Relaxed structures: TaNb7C8

Biaxial strain was applied to TaNb7C8 in the (001) plane. Positive strain is tensile. Indices refer to the conventional cell of the ordered crystal (P2/m). On the cubic axes of the simpler crystal in which Nb and Ta aren't told apart, (001) is of the type {111}. The atoms and the rest of the lattice relaxed, so that the only stress is the imposed one.

TaNb7C8 (P2/m), -1% biaxial strain in the (001) plane, relaxed in PBEsol (VASP):
{"group": "P2/m", "cell": {"a": 5.396, "b": 3.111, "c": 10.501, "beta": 99.81}, "sites": [["C", "2m", 0.1251, 0, 0.375], ["C", "2m", 0.3761, 0, 0.1241], ["C", "2n", 0.1265, 0.5, 0.8754], ["C", "2n", 0.3751, 0.5, 0.6249], ["Nb", "1a", 0, 0, 0], ["Nb", "1f", 0, 0.5, 0.5], ["Nb", "1g", 0.5, 0, 0.5], ["Nb", "2m", 0.2495, 0, 0.7495], ["Nb", "2n", 0.2496, 0.5, 0.2498], ["Ta", "1e", 0.5, 0.5, 0]]}

TaNb7C8 (P2/m), +1% biaxial strain in the (001) plane, relaxed in PBEsol (VASP):
{"group": "P2/m", "cell": {"a": 5.505, "b": 3.174, "c": 10.363, "beta": 100.15}, "sites": [["C", "2m", 0.1252, 0, 0.375], ["C", "2m", 0.3763, 0, 0.124], ["C", "2n", 0.1268, 0.5, 0.8754], ["C", "2n", 0.3751, 0.5, 0.6249], ["Nb", "1a", 0, 0, 0], ["Nb", "1f", 0, 0.5, 0.5], ["Nb", "1g", 0.5, 0, 0.5], ["Nb", "2m", 0.2494, 0, 0.7494], ["Nb", "2n", 0.2494, 0.5, 0.2497], ["Ta", "1e", 0.5, 0.5, 0]]}

TaNb7C8 (P2/m), +2% biaxial strain in the (001) plane, relaxed in PBEsol (VASP):
{"group": "P2/m", "cell": {"a": 5.559, "b": 3.205, "c": 10.295, "beta": 100.35}, "sites": [["C", "2m", 0.1253, 0, 0.375], ["C", "2m", 0.3764, 0, 0.124], ["C", "2n", 0.1269, 0.5, 0.8754], ["C", "2n", 0.3752, 0.5, 0.6249], ["Nb", "1a", 0, 0, 0], ["Nb", "1f", 0, 0.5, 0.5], ["Nb", "1g", 0.5, 0, 0.5], ["Nb", "2m", 0.2493, 0, 0.7493], ["Nb", "2n", 0.2493, 0.5, 0.2497], ["Ta", "1e", 0.5, 0.5, 0]]}

TaNb7C8 (P2/m), +2% biaxial strain in the (001) plane, other dimensions held, relaxed in PBEsol (VASP):
{"group": "P2/m", "cell": {"a": 5.559, "b": 3.205, "c": 10.437, "beta": 100.17}, "sites": [["C", "2m", 0.1252, 0, 0.375], ["C", "2m", 0.3765, 0, 0.1239], ["C", "2n", 0.127, 0.5, 0.8755], ["C", "2n", 0.3752, 0.5, 0.6249], ["Nb", "1a", 0, 0, 0], ["Nb", "1f", 0, 0.5, 0.5], ["Nb", "1g", 0.5, 0, 0.5], ["Nb", "2m", 0.2493, 0, 0.7494], ["Nb", "2n", 0.2493, 0.5, 0.2497], ["Ta", "1e", 0.5, 0.5, 0]]}
